CsAgFCl (P4/mmm)

This crystal was built from CsRbFCl (P4/mmm; itself made from CsF by substitution) by replacing Rb by Ag.

Method
We optimised the atoms and lattice with plane-wave PBEsol in Quantum ESPRESSO, keeping the symmetry. We then ran G0W0@PBEsol (VASP) and the hybrid HSE06@PBE (GPAW) on the result. For comparison we relaxed it with the machine-learned potential PET-MAD-S 1.6.

Computing times, on virtual CPUs of a shared server
Method | k-points | One run
PBEsol (Quantum ESPRESSO) | 6×6×5 | 2.9 min on 1 CPU
HSE06@PBE (GPAW) | 4×4×3 | not given
G0W0@PBEsol (VASP) | 3×3×2 | not given
PET-MAD-S 1.6 | n/a | under 1 s on 1 CPU
One run is the wall time to compute the 4-atom cell from scratch, at fixed geometry with those k-points, plus any analysis of its bands, orbitals and charges, which differs between methods.

The cell's proportions changed by 24% as it relaxed. A machine-learned potential finds that this structure, once disturbed, distorts and gains at least 189 meV per atom. The G0W0@PBEsol gap is rough, as its k-mesh is coarse.

Properties
Property | Method and value
Band gap (eV) | PBEsol gives 0.81, G0W0@PBEsol gives 2.95, HSE06@PBE gives 2.80
Formation energy (eV/atom) | PBEsol gives −1.280, PET-MAD-S 1.6 gives −1.467
Volume per atom (Å³) | PBEsol gives 28.87, PET-MAD-S 1.6 gives 29.73
Bulk modulus (GPa) | PET-MAD-S 1.6 gives 22
Harmonic-mean electron mass (m_e) | PBEsol gives 0.429
Highest TO phonon at Γ (cm⁻¹) | PBEsol gives 325, PET-MAD-S 1.6 gives 338

In PBEsol the gap is direct; the valence edge is mainly F p and Cs p; the conduction edge is mainly Ag s and Cs s. mBJ in the program VASP has no result, as it failed a test of convergence.

Stability
At 0 K, PBEsol finds it unstable, with imaginary vibration at the zone centre (down to 152i cm⁻¹).

Structure
The crystal is tetragonal (P4/mmm). Its primitive cell in fractional coordinates:
a, b, c = 4.745, 4.745, 5.128 Å; α, β, γ = 90°, 90°, 90°
F 0 0 0.5
Cl 0.5 0.5 0
Ag 0.5 0.5 0.5
Cs 0 0 0